Relaxed structures: Ti3SiC4

In Ti3SiC4, every Si atom was replaced by Nb, Sn or Ta. Each began in the structure of Ti3SiC4, and the atoms and the lattice relaxed within its symmetry.

Ti3SiC4 (P-43m), relaxed in LDA (Quantum ESPRESSO):
{"group": "P-43m", "cell": {"a": 4.575}, "sites": [["C", "4e", 0.2603, 0.2603, 0.2603], ["Si", "1b", 0.5, 0.5, 0.5], ["Ti", "3d", 0, 0, 0.5]]}
